Trigonal Cr6S from first principles

Cr6S was derived from Ti6O (P-31m) by replacing Ti by Cr, then replacing O by S.

Our DFT code relaxed the cell in r2SCAN, with our DFT code's soft PAW datasets, plane waves to 500 eV, Gaussian smearing of 0.1 eV. A copy was also relaxed with the hybrid HSE06 (our DFT code) and PBEsol (our DFT code).

Computing times, on virtual CPUs of a shared AMD EPYC server
Method | k-points | One run
r2SCAN (our DFT code) | 8×8×7 | 35 s on 1 CPU
r2SCAN (VASP) | 8×8×7 | not given
PBEsol (our DFT code) | 8×8×7 | 23 s on 1 CPU
r2SCAN+rVV10 (our DFT code) | 8×8×7 | 49 s on 1 CPU
HSE06 (our DFT code) | 7×7×6 | 32 s on 4 CPUs
PBEsol+DMFT (w2dynamics) | 12×12×12 | not given
One run is the wall time to compute the 7-atom cell from scratch, at fixed geometry with those k-points, plus any analysis of its bands, orbitals and charges, which differs between methods. DMFT's k-points and times are for primitive cells, which can have fewer atoms, and one run covers its bands and all the iterations of its loop.

A machine-learned potential finds that this structure, once disturbed, distorts and gains at least 204 meV per atom. The properties listed below are for a state with no moment on Cr. The formation energy's elemental references include the S8 molecule. HSE06 tends to make a metal's bands too wide and its moments too large, so a GGA is often nearer to measurement. The density of states is a broadened average over interpolated bands, and can be 20% or more from the value at the Fermi level itself.

The crystal is trigonal (P-31m). Its primitive cell in extended XYZ format, in Å:
7
Lattice="4.6338 0 0 -2.3169 4.013 0 0 0 4.5769" pbc="T T T"
S 0 0 0
Cr 1.701 0 1.306
Cr 2.933 0 3.271
Cr -0.85 1.473 1.306
Cr -1.467 2.54 3.271
Cr 1.467 2.54 1.306
Cr 0.85 1.473 3.271

Property | r2SCAN | HSE06 | PBEsol
Formation energy (eV/atom) | 0.606 | 1.350 | 0.303
Volume per atom (Å³) | 12.16 | 11.80 | 11.95
Bulk modulus (GPa) | n/a | 238 | 217
Density of states at E_F (states/eV per atom) | 0.92 | 0.39 | 0.98

It has no band gap in r2SCAN, and the states at the Fermi level are mainly Cr d. It has none in HSE06 either. BLYP in the program VASP disagrees on the volume per atom, giving 13.02 Å³. Dynamical mean-field theory (PBEsol+DMFT in w2dynamics; U = 5.7 eV and J = 0.7 eV on Cr d; a static U of 3 eV on S p) describes the paramagnet at 600 K. Such results depend on U and J, and some true Mott insulators stay metals. The paramagnet is a Fermi liquid. It has a mass enhancement of 1.6 and no large unscreened d moment.

At 0 K, r2SCAN finds it unstable, with imaginary vibration at the zone centre (down to 54i cm⁻¹), though PBEsol finds no imaginary vibration at the zone centre. In r2SCAN it is unstable against its elements.